Relaxed structures: Mn4AlC2As

In Mn4AlC2As, one As atom in 4 was replaced by P or Zn. All runs used one cell of 32 atoms, in which the atoms and the lattice relaxed.

Mn4AlC2As (P-6m2), spin-polarized, relaxed in r2SCAN:
{"group": "P-6m2", "cell": {"a": 2.962, "c": 12.039}, "sites": [["Al", "1a", 0, 0, 0], ["As", "1d", "1/3", "2/3", 0.5], ["C", "2i", "2/3", "1/3", 0.2565], ["Mn", "2g", 0, 0, 0.3454], ["Mn", "2h", "1/3", "2/3", 0.1721]]}

P substituting for As in Mn4AlC2As (P-6m2), 1 in 4, spin-polarized, relaxed in r2SCAN:
{"group": "P-6m2", "cell": {"a": 5.914, "c": 11.837}, "sites": [["Al", "1c", "1/3", "2/3", 0], ["Al", "3j", 0.334, 0.167, 0], ["As", "3k", 0.0018, 0.5009, 0.5], ["C", "2i", "2/3", "1/3", 0.2608], ["C", "6n", 0.1666, 0.3332, 0.2583], ["Mn", "2g", 0, 0, 0.1741], ["Mn", "2h", "1/3", "2/3", 0.3476], ["Mn", "6n", 0.3272, 0.1636, 0.3514], ["Mn", "6n", 0.5011, 0.0022, 0.175], ["P", "1b", 0, 0, 0.5]]}

P substituting for As in Mn4AlC2As (P-6m2), 1 in 4, spin-polarized, relaxed in PBEsol:
{"group": "P-6m2", "cell": {"a": 5.81, "c": 11.622}, "sites": [["Al", "1c", "1/3", "2/3", 0], ["Al", "3j", 0.3358, 0.1679, 0], ["As", "3k", 0.0024, 0.5012, 0.5], ["C", "2i", "2/3", "1/3", 0.26], ["C", "6n", 0.1665, 0.3331, 0.2562], ["Mn", "2g", 0, 0, 0.1724], ["Mn", "2h", "1/3", "2/3", 0.3454], ["Mn", "6n", 0.3253, 0.1627, 0.3496], ["Mn", "6n", 0.5013, 0.0027, 0.175], ["P", "1b", 0, 0, 0.5]]}

P substituting for As in Mn4AlC2As (P-6m2), 1 in 4, spin-polarized, relaxed in HSE06 (doubtful):
{"group": "P-6m2", "cell": {"a": 6.024, "c": 12.38}, "sites": [["Al", "1c", "1/3", "2/3", 0], ["Al", "3j", 0.3347, 0.1673, 0], ["As", "3k", 0.0008, 0.5004, 0.5], ["C", "2i", "2/3", "1/3", 0.2589], ["C", "6n", 0.1669, 0.3339, 0.2553], ["Mn", "2g", 0, 0, 0.1697], ["Mn", "2h", "1/3", "2/3", 0.344], ["Mn", "6n", 0.3259, 0.1629, 0.3475], ["Mn", "6n", 0.5017, 0.0034, 0.1704], ["P", "1b", 0, 0, 0.5]]}

Zn substituting for As in Mn4AlC2As (P-6m2), 1 in 4, spin-polarized, relaxed in r2SCAN:
{"group": "P-6m2", "cell": {"a": 5.825, "c": 12.454}, "sites": [["Al", "1c", "1/3", "2/3", 0], ["Al", "3j", 0.3341, 0.1671, 0], ["As", "3k", 0.5015, 0.0029, 0.5], ["C", "2i", "2/3", "1/3", 0.2526], ["C", "6n", 0.1666, 0.3332, 0.2521], ["Mn", "2g", 0, 0, 0.1663], ["Mn", "2h", "1/3", "2/3", 0.3409], ["Mn", "6n", 0.0003, 0.5001, 0.1677], ["Mn", "6n", 0.3308, 0.1654, 0.3388], ["Zn", "1b", 0, 0, 0.5]]}

Zn substituting for As in Mn4AlC2As (P-6m2), 1 in 4, spin-polarized, relaxed in PBEsol:
{"group": "P-6m2", "cell": {"a": 5.77, "c": 11.851}, "sites": [["Al", "1c", "1/3", "2/3", 0], ["Al", "3j", 0.3317, 0.1658, 0], ["As", "3k", 0.5017, 0.0034, 0.5], ["C", "2i", "2/3", "1/3", 0.2518], ["C", "6n", 0.166, 0.3319, 0.2556], ["Mn", "2g", 0, 0, 0.172], ["Mn", "2h", "1/3", "2/3", 0.3448], ["Mn", "6n", 0.0025, 0.5012, 0.1699], ["Mn", "6n", 0.3399, 0.1699, 0.341], ["Zn", "1b", 0, 0, 0.5]]}

Zn substituting for As in Mn4AlC2As (P-6m2), 1 in 4, spin-polarized, relaxed in HSE06 (doubtful):
{"group": "P-6m2", "cell": {"a": 5.941, "c": 12.906}, "sites": [["Al", "1c", "1/3", "2/3", 0], ["Al", "3j", 0.3345, 0.1673, 0], ["As", "3k", 0.5022, 0.0044, 0.5], ["C", "2i", "2/3", "1/3", 0.2515], ["C", "6n", 0.1672, 0.3344, 0.2483], ["Mn", "2g", 0, 0, 0.1635], ["Mn", "2h", "1/3", "2/3", 0.3377], ["Mn", "6n", 0.3256, 0.1628, 0.3356], ["Mn", "6n", 0.5008, 0.0016, 0.1652], ["Zn", "1b", 0, 0, 0.5]]}
